Ag2TiWS6 (R3)

This crystal was derived from Ag2HfWS6 (R3; itself made from LiTaO3 by substitution) by replacing Hf by Ti.

PBE: plane-wave DFT (VASP), gave the structure
MACE-MPA-0: machine-learned potential, relaxed for itself

Computing times, on virtual CPUs of a shared server
Method | k-points | One run
PBE (VASP) | 6×6×6 | 4 min on 1 CPU
MACE-MPA-0 | n/a | under 1 s on 1 CPU
One run is the wall time to compute the 10-atom cell from scratch, at fixed geometry with those k-points, plus any analysis of its bands, orbitals and charges, which differs between methods.

A machine-learned potential finds that this structure, once disturbed, distorts and gains at least 5 meV per atom. Spin-orbit coupling is left out of the properties listed below, though the crystal holds W. The formation energy's elemental references include the S8 molecule. In PBE, the conduction edge lies off the points of symmetry and was only roughly located, which at times puts the electron mass 10% or more off. In PBE, the valence edge lies off the points of symmetry and was only roughly located, which at times puts the hole mass 10% or more off.

data_Ag2TiWS6
_symmetry_space_group_name_H-M 'R3'
_symmetry_Int_Tables_number 146
_cell_length_a 6.362
_cell_length_b 6.362
_cell_length_c 17.004
_cell_angle_alpha 90
_cell_angle_beta 90
_cell_angle_gamma 120
loop_
_atom_site_label
_atom_site_fract_x
_atom_site_fract_y
_atom_site_fract_z
S1 0.2929 0.3314 0.0954
S2 0.0049 0.3816 0.2556
Ag1 0 0 0.7001
Ag2 0 0 0.2966
Ti1 0 0 0.9864
W1 0 0 0.4873

Ti has 6 S at 2.29 to 2.73 Å; W has 6 S at 2.25 to 2.62 Å.

Property | Method and value
Band gap (eV) | PBE gives 0.35
Formation energy (eV/atom) | PBE gives −0.429, MACE-MPA-0 gives −0.414
Volume per atom (Å³) | PBE gives 19.87, MACE-MPA-0 gives 19.74
Harmonic-mean electron mass (m_e) | PBE gives 0.610
Harmonic-mean hole mass (m_e) | PBE gives 0.88

In PBE the gap is indirect; the valence edge is mainly S p and Ag d; the conduction edge is mainly W d and Ti d.

At 0 K, MACE-MPA-0 finds it unstable against strain.